Relaxed structures: Ga2Al5As2Sb5

One point defect at a time was put into Ga2Al5As2Sb5: As-on-Ga antisite (next to 4 Sb); Al-on-Sb antisite (site 2 of 5); Ga-on-Sb antisite (site 5 of 5). The perfect cell has 42 atoms. Its lattice was held, and the atoms relaxed.

A neutral As-on-Ga antisite (next to 4 Sb) in Ga2Al5As2Sb5 (R3m), 42-atom cell, spin-polarized, relaxed in r2SCAN:
42
Lattice="0 -7.3814 0 -6.3925 3.6907 0 2.1308 -1.2302 -24.3636" pbc="T T T"
Ga 0.001 -4.916 -24.22
Ga -2.125 -1.234 -24.22
Ga -4.266 2.457 -24.22
As 0.002 -4.919 -21.754
As -2.126 -1.233 -21.756
As -4.262 2.458 -21.754
Al -2.128 -3.691 -21.068
Al -4.259 -0.001 -21.071
Al 0.002 -0.002 -21.068
Sb 0.002 -7.312 -18.406
Sb -2.19 -3.727 -18.406
Sb -4.196 -0.038 -18.411
Ga -4.259 -2.461 -17.38
As 0.004 -2.463 -17.38
Ga -2.129 1.228 -17.38
Sb -4.265 -2.458 -14.738
Sb -2.135 1.232 -14.738
Sb -0.006 -2.457 -14.534
Al -4.249 -4.909 -13.756
Al -0.004 -4.938 -13.756
Al -2.153 -1.218 -13.754
As -4.242 -4.909 -11.297
As 0 -4.944 -11.297
As -2.152 -1.218 -11.295
Al -2.122 -3.685 -10.595
Al -4.272 0.006 -10.594
Al 0 -0.011 -10.595
Sb -2.127 -3.685 -7.935
Sb -4.271 0.005 -7.934
Sb -0.003 -0.007 -7.935
Al -4.264 -2.46 -7.015
Al -0.001 -2.46 -6.993
Al -2.133 1.232 -7.015
Sb -2.129 -6.15 -4.357
Sb -4.262 -2.462 -4.357
Sb 0.004 -2.463 -4.34
Al -4.257 -4.92 -3.421
Al 0.002 -4.925 -3.421
Al -2.132 -1.23 -3.432
Sb 0.001 -4.922 -0.765
Sb -2.131 -1.23 -0.78
Sb -4.26 2.46 -0.765

A neutral As-on-Ga antisite (next to 4 Sb) in Ga2Al5As2Sb5 (R3m), 42-atom cell, spin-polarized, relaxed in PBEsol (doubtful: it relaxed to a cell whose proportions differ from the given one's by over 8%):
42
Lattice="0 -7.3632 0 -6.3767 3.6816 0 2.1256 -1.2272 -24.2834" pbc="T T T"
Ga -0.001 -4.903 -24.133
Ga -2.122 -1.229 -24.133
Ga -4.256 2.452 -24.133
As -4.249 -4.908 -21.671
As 0.001 -4.911 -21.671
As -2.126 -1.227 -21.672
Al -2.121 -3.679 -21.008
Al -4.254 0.002 -21.013
Al 0.001 -0.005 -21.008
Sb -4.19 -0.036 -18.353
Sb 0.002 -7.295 -18.345
Sb -2.184 -3.717 -18.345
Ga -4.249 -2.453 -17.324
As 0.003 -2.456 -17.326
Ga -2.126 1.225 -17.324
Sb -4.255 -2.452 -14.693
Sb -2.13 1.229 -14.693
Sb -0.005 -2.451 -14.514
Al -4.235 -4.895 -13.715
Al -0.004 -4.929 -13.715
Al -2.149 -1.214 -13.713
As -4.231 -4.901 -11.26
As 0.003 -4.931 -11.26
As -2.141 -1.218 -11.257
Al -2.113 -3.678 -10.567
Al -4.259 0.005 -10.565
Al 0.003 -0.013 -10.567
Sb -2.121 -3.676 -7.913
Sb -4.26 0.005 -7.913
Sb -0.003 -0.007 -7.913
Al -4.254 -2.454 -6.992
Al -0.001 -2.454 -6.967
Al -2.128 1.229 -6.992
Sb -2.124 -6.135 -4.341
Sb -4.251 -2.457 -4.341
Sb 0.004 -2.457 -4.322
Al -4.246 -4.908 -3.402
Al 0.002 -4.914 -3.402
Al -2.127 -1.226 -3.413
Sb -0.001 -4.909 -0.754
Sb -2.128 -1.226 -0.767
Sb -4.252 2.455 -0.754

A neutral Al-on-Sb antisite (site 2 of 5) in Ga2Al5As2Sb5 (R3m), 42-atom cell, spin-polarized, relaxed in r2SCAN:
42
Lattice="0 -7.3814 0 -6.3925 3.6907 0 2.1308 -1.2302 -24.3636" pbc="T T T"
Ga 0.003 -4.936 -24.153
Ga -2.116 -1.225 -24.153
Ga -4.271 2.466 -24.158
As 0.002 -4.924 -21.687
As -2.128 -1.231 -21.687
As -4.258 2.458 -21.691
Al -2.129 -3.692 -20.987
Al -4.26 -0.002 -20.987
Al 0.003 -0.002 -20.985
Sb -2.131 -3.689 -18.319
Sb -4.263 0 -18.319
Sb 0.001 -0.001 -18.317
Ga -4.262 -2.459 -17.396
Ga -0.001 -2.461 -17.396
Ga -2.132 1.231 -17.403
Sb -4.262 -2.46 -14.758
Sb -0.001 -2.46 -14.758
Sb -2.131 1.231 -14.767
Al -0.004 -4.922 -13.821
Al -2.132 -1.226 -13.821
Al -4.261 2.46 -13.82
As -0.009 -4.924 -11.359
As -2.133 -1.221 -11.359
As -4.257 2.458 -11.358
Al -2.133 -3.68 -10.641
Al -4.272 -0.004 -10.641
Al 0.005 -0.003 -10.639
Sb -2.133 -3.689 -7.983
Sb -4.265 0.001 -7.983
Sb -0.004 0.002 -7.979
Al -4.264 -2.458 -7.033
Al -0.003 -2.459 -7.033
Al -2.138 1.235 -7.015
Al -2.122 1.225 -4.485
Sb -4.259 -2.464 -4.344
Sb 0.004 -2.461 -4.344
Al -0.091 -4.97 -3.383
Al -2.134 -1.128 -3.383
Al -4.176 2.411 -3.387
Sb 0.012 -4.917 -0.725
Sb -2.128 -1.242 -0.725
Sb -4.263 2.461 -0.727

A neutral Al-on-Sb antisite (site 2 of 5) in Ga2Al5As2Sb5 (R3m), 42-atom cell, spin-polarized, relaxed in PBEsol (doubtful: it relaxed to a cell whose proportions differ from the given one's by over 8%):
42
Lattice="0 -7.3632 0 -6.3767 3.6816 0 2.1256 -1.2272 -24.2834" pbc="T T T"
Ga 0 -4.927 -24.073
Ga -2.11 -1.218 -24.073
Ga -4.267 2.464 -24.077
As -0.001 -4.91 -21.611
As -2.125 -1.226 -21.611
As -4.251 2.454 -21.614
Al -2.126 -3.681 -20.921
Al -4.252 0 -20.921
Al 0.001 0 -20.919
Sb -2.127 -3.679 -18.26
Sb -4.254 0 -18.26
Sb 0 0 -18.258
Ga -2.128 1.229 -17.351
Ga -4.252 -2.453 -17.342
Ga -0.002 -2.454 -17.342
Sb -4.25 -2.455 -14.712
Sb 0.001 -2.455 -14.712
Sb -2.125 1.227 -14.724
Al -0.003 -4.911 -13.775
Al -2.125 -1.223 -13.775
Al -4.248 2.452 -13.775
As -0.007 -4.914 -11.314
As -2.124 -1.218 -11.314
As -4.242 2.449 -11.313
Al -2.125 -3.671 -10.609
Al -4.26 -0.006 -10.609
Al 0.01 -0.006 -10.608
Sb -2.125 -3.679 -7.957
Sb -4.253 -0.001 -7.957
Sb 0 0 -7.954
Al -4.251 -2.454 -7
Al 0 -2.455 -7
Al -2.129 1.229 -7.001
Al -2.119 1.224 -4.48
Sb -4.25 -2.457 -4.322
Sb 0.003 -2.454 -4.322
Al -0.099 -4.962 -3.374
Al -2.129 -1.115 -3.374
Al -4.155 2.399 -3.376
Sb 0.011 -4.902 -0.724
Sb -2.126 -1.241 -0.724
Sb -4.259 2.459 -0.726

A neutral Ga-on-Sb antisite (site 5 of 5) in Ga2Al5As2Sb5 (R3m), 42-atom cell, relaxed in r2SCAN:
42
Lattice="0 -7.3814 0 -6.3925 3.6907 0 2.1308 -1.2302 -24.3636" pbc="T T T"
Ga -4.261 -4.917 -24.158
Ga -0.003 -4.924 -24.158
Ga -2.126 -1.233 -24.158
As -4.26 -4.919 -21.699
As 0 -4.923 -21.699
As -2.127 -1.233 -21.699
Al -2.129 -3.692 -20.982
Al 0.002 -0.001 -20.982
Al -4.26 -0.001 -20.933
Ga -4.262 0 -18.44
Sb 0.001 -7.38 -18.29
Sb -2.131 -3.692 -18.29
Ga 0.155 -2.55 -17.437
Ga -4.26 -2.282 -17.435
Ga -2.285 1.139 -17.435
Sb -2.129 -6.15 -14.78
Sb -4.262 -2.462 -14.78
Sb -0.002 -2.459 -14.781
Al 0.007 -4.916 -13.827
Al -2.138 -1.226 -13.826
Al -4.262 2.452 -13.827
As -4.263 -4.918 -11.348
As -0.003 -4.921 -11.348
As -2.13 -1.231 -11.347
Al -2.132 -3.69 -10.634
Al -4.263 0.001 -10.637
Al -0.001 0.001 -10.634
Sb -2.133 -3.69 -7.958
Sb -4.263 0.001 -7.96
Sb -0.001 0.001 -7.958
Al -4.263 -2.46 -7.015
Al -0.001 -2.46 -7.018
Al -2.132 1.231 -7.015
Sb -4.262 -2.46 -4.344
Sb 0 -2.46 -4.347
Sb -2.132 1.23 -4.344
Al -0.001 -4.92 -3.398
Al -2.13 -1.231 -3.398
Al -4.263 2.46 -3.398
Sb 0.001 -4.917 -0.731
Sb -2.125 -1.234 -0.731
Sb -4.265 2.457 -0.731

A neutral Ga-on-Sb antisite (site 5 of 5) in Ga2Al5As2Sb5 (R3m), 42-atom cell, relaxed in PBEsol (doubtful: it relaxed to a cell whose proportions differ from the given one's by over 8%):
42
Lattice="0 -7.3632 0 -6.3767 3.6816 0 2.1256 -1.2272 -24.2834" pbc="T T T"
Ga -4.25 -4.904 -24.07
Ga -0.004 -4.912 -24.07
Ga -2.119 -1.231 -24.07
As -4.248 -4.908 -21.616
As 0.001 -4.912 -21.616
As -2.121 -1.23 -21.615
Al -2.123 -3.683 -20.9
Al -4.249 -0.001 -20.862
Al 0.003 -0.001 -20.9
Ga -4.252 0 -18.376
Sb 0.001 -7.362 -18.218
Sb -2.126 -3.683 -18.218
Ga 0.158 -2.545 -17.394
Ga -4.249 -2.272 -17.391
Ga -2.282 1.134 -17.391
Sb -2.123 -6.133 -14.745
Sb -4.252 -2.458 -14.745
Sb -0.005 -2.452 -14.747
Al 0.009 -4.902 -13.788
Al -2.136 -1.221 -13.788
Al -4.253 2.444 -13.788
As -4.253 -4.906 -11.311
As -0.003 -4.908 -11.311
As -2.126 -1.227 -11.31
Al -2.127 -3.681 -10.608
Al -4.253 0.001 -10.611
Al -0.002 0.001 -10.608
Sb -0.001 -7.362 -7.937
Sb -2.128 -3.681 -7.937
Sb -4.252 0.001 -7.939
Al -4.253 -2.454 -6.993
Al -0.002 -2.453 -6.997
Al -2.127 1.228 -6.993
Sb -4.251 -2.454 -4.329
Sb 0 -2.455 -4.334
Sb -2.126 1.227 -4.329
Al 0 -4.907 -3.381
Al -2.124 -1.228 -3.381
Al -4.253 2.454 -3.381
Sb 0.002 -4.904 -0.723
Sb -2.118 -1.231 -0.723
Sb -4.255 2.45 -0.723
